Relaxed structures: Ge5Si7

One point defect at a time was put into Ge5Si7: Si vacancy (site 2 of 5); Ge vacancy (site 3 of 3); Li interstitial. The perfect cell has 48 atoms. Its lattice was held, and the atoms relaxed.

Ge5Si7 (P2), relaxed in r2SCAN:
{"group": "P2", "cell": {"a": 5.53, "b": 5.53, "c": 8.743, "beta": 108.43}, "sites": [["Ge", "1b", 0, 0.7568, 0.5], ["Ge", "2e", 0.1718, 0.2482, 0.8368], ["Ge", "2e", 0.1727, 0.4982, 0.3331], ["Si", "1a", 0, 0.9925, 0], ["Si", "1c", 0.5, 0.5084, 0], ["Si", "1d", 0.5, 0.243, 0.5], ["Si", "2e", 0.3353, 0.7519, 0.1656], ["Si", "2e", 0.3399, 0.0013, 0.6682]]}

Ge5Si7 (P2), relaxed in PBEsol:
{"group": "P2", "cell": {"a": 5.524, "b": 5.524, "c": 8.733, "beta": 108.43}, "sites": [["Ge", "1b", 0, 0.7572, 0.5], ["Ge", "2e", 0.1722, 0.2482, 0.8371], ["Ge", "2e", 0.1729, 0.4979, 0.3331], ["Si", "1a", 0, 0.992, 0], ["Si", "1c", 0.5, 0.5091, 0], ["Si", "1d", 0.5, 0.2425, 0.5], ["Si", "2e", 0.3354, 0.752, 0.1657], ["Si", "2e", 0.3402, 0.0014, 0.6684]]}

A neutral Si vacancy (site 2 of 5) in Ge5Si7 (P2), 48-atom cell, relaxed in r2SCAN:
{"group": "C2", "cell": {"a": 17.488, "b": 11.061, "c": 11.061, "beta": 108.44}, "sites": [["Ge", "4c", 0.0674, 0.618, 0.4334], ["Ge", "4c", 0.0808, 0.6254, 0.9138], ["Ge", "4c", 0.0832, 0.13, 0.4155], ["Ge", "4c", 0.0833, 0.1225, 0.9177], ["Ge", "4c", 0.1564, 0.7527, 0.8101], ["Ge", "4c", 0.1575, 0.7456, 0.3394], ["Ge", "4c", 0.1688, 0.2518, 0.3283], ["Ge", "4c", 0.1728, 0.2466, 0.836], ["Ge", "4c", 0.2447, 0.878, 0.9896], ["Ge", "4c", 0.2474, 0.8784, 0.5006], ["Si", "2a", 0, 0.2532, 0], ["Si", "2a", 0, 0.7547, 0], ["Si", "2b", 0, 0.2551, 0.5], ["Si", "4c", 0.0009, 0.9986, 0.2536], ["Si", "4c", 0.001, 0.4931, 0.749], ["Si", "4c", 0.0682, 0.8818, 0.6349], ["Si", "4c", 0.0822, 0.8756, 0.1679], ["Si", "4c", 0.083, 0.3763, 0.1639], ["Si", "4c", 0.0858, 0.3714, 0.6706], ["Si", "4c", 0.1645, 0.0048, 0.5834], ["Si", "4c", 0.1655, 0.5019, 0.0847], ["Si", "4c", 0.166, 0.4961, 0.5873], ["Si", "4c", 0.1664, 0.9996, 0.0871], ["Si", "4c", 0.2451, 0.6216, 0.2533], ["Si", "4c", 0.2475, 0.6214, 0.7488]]}

A neutral Si vacancy (site 2 of 5) in Ge5Si7 (P2), 48-atom cell, relaxed in PBEsol:
{"group": "C2", "cell": {"a": 17.467, "b": 11.047, "c": 11.048, "beta": 108.44}, "sites": [["Ge", "4c", 0.0657, 0.6221, 0.4354], ["Ge", "4c", 0.0805, 0.6257, 0.913], ["Ge", "4c", 0.0831, 0.1214, 0.9167], ["Ge", "4c", 0.0832, 0.1307, 0.4153], ["Ge", "4c", 0.1543, 0.7535, 0.8059], ["Ge", "4c", 0.1579, 0.7447, 0.3399], ["Ge", "4c", 0.1692, 0.2521, 0.3278], ["Ge", "4c", 0.1733, 0.2466, 0.8368], ["Ge", "4c", 0.2437, 0.8775, 0.9873], ["Ge", "4c", 0.2473, 0.8792, 0.5006], ["Si", "2a", 0, 0.2528, 0], ["Si", "2a", 0, 0.7552, 0], ["Si", "2b", 0, 0.2559, 0.5], ["Si", "4c", 0.0002, 0.494, 0.7477], ["Si", "4c", 0.0011, 0.9969, 0.2554], ["Si", "4c", 0.0634, 0.8782, 0.6254], ["Si", "4c", 0.0827, 0.8754, 0.1684], ["Si", "4c", 0.0831, 0.3766, 0.1637], ["Si", "4c", 0.0859, 0.372, 0.671], ["Si", "4c", 0.1631, 0.0038, 0.5832], ["Si", "4c", 0.1653, 0.4971, 0.5862], ["Si", "4c", 0.1655, 0.5022, 0.0843], ["Si", "4c", 0.1666, 0.9994, 0.0871], ["Si", "4c", 0.2456, 0.6205, 0.2537], ["Si", "4c", 0.2469, 0.6211, 0.7487]]}

A neutral Ge vacancy (site 3 of 3) in Ge5Si7 (P2), 48-atom cell, relaxed in r2SCAN:
47
Lattice="-2.7657 5.5303 8.2952 -2.7657 -5.5303 8.2952 11.0605 0 -0.0007" pbc="T T T"
Si 2.831 -0.056 2.808
Si 8.324 0.007 2.755
Ge 1.387 1.314 4.138
Ge 6.905 1.358 4.142
Si 4.168 -1.374 4.243
Si 9.65 -1.319 4.178
Ge 8.407 2.776 5.439
Ge 2.798 2.772 5.496
Ge 2.731 -2.751 5.621
Ge 8.328 -2.755 5.571
Si -0.057 -0.002 5.581
Si 5.566 -0.008 5.614
Ge 6.875 4.128 6.836
Si -1.384 -4.192 6.937
Si 4.166 -4.152 6.929
Si 4.146 1.359 6.918
Ge 1.386 4.181 6.912
Si -1.359 1.402 6.951
Ge 1.2 -1.405 7.098
Ge 7.026 -1.335 7.082
Si 2.765 -5.482 8.295
Si 5.558 -2.802 8.303
Si 2.73 0.034 8.308
Si 5.536 2.709 8.263
Si 0.024 2.767 8.277
Si -0.242 -2.869 8.542
Si -2.566 0.085 8.511
Si 6.926 -4.177 9.644
Ge 4.167 -1.371 9.649
Ge 4.168 4.155 9.648
Si 1.344 -4.186 9.698
Si 1.339 1.39 9.664
Si 6.92 1.4 9.672
Ge -1.366 4.164 9.651
Ge -2.495 -2.774 10.761
Si -0.188 0.032 10.847
Ge 2.699 -2.741 11.05
Si 5.601 -0.015 11.034
Ge -2.828 2.827 11.079
Ge 2.727 2.756 11.09
Si -3.98 -1.378 12.282
Si 1.24 -1.311 12.305
Ge -1.401 1.38 12.424
Ge 4.164 1.326 12.451
Si -2.782 -0.006 13.802
Si 2.657 -0.011 13.76
Si 5.487 -0.008 16.541

A neutral Ge vacancy (site 3 of 3) in Ge5Si7 (P2), 48-atom cell, relaxed in PBEsol:
47
Lattice="-2.7622 5.5236 8.2853 -2.7622 -5.5236 8.2853 11.0476 0 -0.0005" pbc="T T T"
Si 2.833 -0.053 2.807
Si 8.315 0.011 2.752
Ge 1.374 1.322 4.12
Ge 6.89 1.359 4.139
Si 9.632 -1.309 4.18
Si 4.17 -1.371 4.25
Ge 8.408 2.767 5.435
Ge 2.798 2.772 5.478
Ge 2.721 -2.754 5.613
Ge 8.317 -2.749 5.574
Si -0.06 0.004 5.578
Si 5.576 -0.014 5.627
Ge 6.86 4.124 6.817
Si -1.374 -4.174 6.942
Si 4.168 -4.146 6.919
Si 4.14 1.355 6.906
Ge 1.39 4.18 6.899
Si -1.361 1.389 6.965
Ge 1.186 -1.411 7.096
Ge 7.05 -1.321 7.111
Si 2.763 -5.469 8.285
Si 5.56 -2.798 8.294
Si 2.721 0.034 8.293
Si 5.54 2.691 8.251
Si 0.029 2.765 8.265
Si -0.281 -2.827 8.575
Si -2.479 0.041 8.587
Si 6.929 -4.159 9.644
Ge 4.163 -1.367 9.635
Ge 4.164 4.142 9.635
Ge -1.362 4.162 9.637
Si 1.333 -4.171 9.68
Si 1.318 1.37 9.654
Si 6.932 1.383 9.661
Ge -2.446 -2.722 10.702
Si -0.274 -0.019 10.742
Ge 2.687 -2.73 11.036
Si 5.602 -0.02 11.024
Ge 2.714 2.741 11.079
Ge -2.829 2.831 11.07
Si -3.96 -1.381 12.266
Si 1.201 -1.294 12.253
Ge 4.161 1.318 12.441
Ge -1.392 1.365 12.388
Si 2.631 -0.019 13.724
Si -2.779 0.002 13.787
Si 5.477 0 16.519

A neutral Li interstitial in Ge5Si7 (P2), 48-atom cell, relaxed in r2SCAN:
{"group": "C2", "cell": {"a": 17.488, "b": 11.061, "c": 11.061, "beta": 108.44}, "sites": [["Ge", "2a", 0, 0.1286, 0], ["Ge", "2a", 0, 0.6286, 0], ["Ge", "2b", 0, 0.126, 0.5], ["Ge", "2b", 0, 0.6305, 0.5], ["Ge", "4c", 0.0831, 0.9984, 0.1691], ["Ge", "4c", 0.0838, 0.4998, 0.1698], ["Ge", "4c", 0.0839, 0.9986, 0.6708], ["Ge", "4c", 0.0862, 0.5032, 0.6763], ["Ge", "4c", 0.1681, 0.3743, 0.082], ["Ge", "4c", 0.1684, 0.8738, 0.5822], ["Ge", "4c", 0.1686, 0.874, 0.0826], ["Ge", "4c", 0.1693, 0.3733, 0.5829], ["Li", "2b", 0, 0.3769, 0.5], ["Si", "4c", 0, 0.8713, 0.7499], ["Si", "4c", 0.0001, 0.3712, 0.248], ["Si", "4c", 0.0837, 0.7514, 0.9147], ["Si", "4c", 0.0843, 0.25, 0.9144], ["Si", "4c", 0.0844, 0.7508, 0.4135], ["Si", "4c", 0.0862, 0.2466, 0.4109], ["Si", "4c", 0.1671, 0.126, 0.8348], ["Si", "4c", 0.1673, 0.6262, 0.3348], ["Si", "4c", 0.169, 0.123, 0.333], ["Si", "4c", 0.1692, 0.6292, 0.8396], ["Si", "4c", 0.2494, 0.0037, 0.9989], ["Si", "4c", 0.2496, 0.504, 0.4988], ["Si", "4c", 0.2499, 0.7455, 0.2493], ["Si", "4c", 0.2499, 0.2474, 0.2496]]}

A neutral Li interstitial in Ge5Si7 (P2), 48-atom cell, relaxed in PBEsol:
{"group": "C2", "cell": {"a": 17.467, "b": 11.047, "c": 11.048, "beta": 108.44}, "sites": [["Ge", "2a", 0, 0.129, 0], ["Ge", "2a", 0, 0.6286, 0], ["Ge", "2b", 0, 0.1262, 0.5], ["Ge", "2b", 0, 0.6303, 0.5], ["Ge", "4c", 0.0829, 0.9982, 0.169], ["Ge", "4c", 0.0837, 0.4997, 0.17], ["Ge", "4c", 0.0839, 0.9985, 0.6708], ["Ge", "4c", 0.0864, 0.5034, 0.6768], ["Ge", "4c", 0.1682, 0.3743, 0.0819], ["Ge", "4c", 0.1685, 0.8738, 0.582], ["Ge", "4c", 0.1688, 0.874, 0.0828], ["Ge", "4c", 0.1693, 0.3734, 0.5828], ["Li", "2b", 0, 0.3768, 0.5], ["Si", "4c", 0, 0.871, 0.7498], ["Si", "4c", 0.0002, 0.371, 0.2484], ["Si", "4c", 0.0837, 0.7516, 0.9148], ["Si", "4c", 0.0844, 0.2501, 0.9141], ["Si", "4c", 0.0845, 0.7507, 0.4134], ["Si", "4c", 0.0864, 0.2464, 0.4108], ["Si", "4c", 0.167, 0.126, 0.8348], ["Si", "4c", 0.1673, 0.6263, 0.3348], ["Si", "4c", 0.1692, 0.1227, 0.3329], ["Si", "4c", 0.1694, 0.6297, 0.8401], ["Si", "4c", 0.2494, 0.004, 0.9987], ["Si", "4c", 0.2495, 0.5042, 0.4987], ["Si", "4c", 0.2499, 0.2474, 0.2496], ["Si", "4c", 0.25, 0.7453, 0.2494]]}
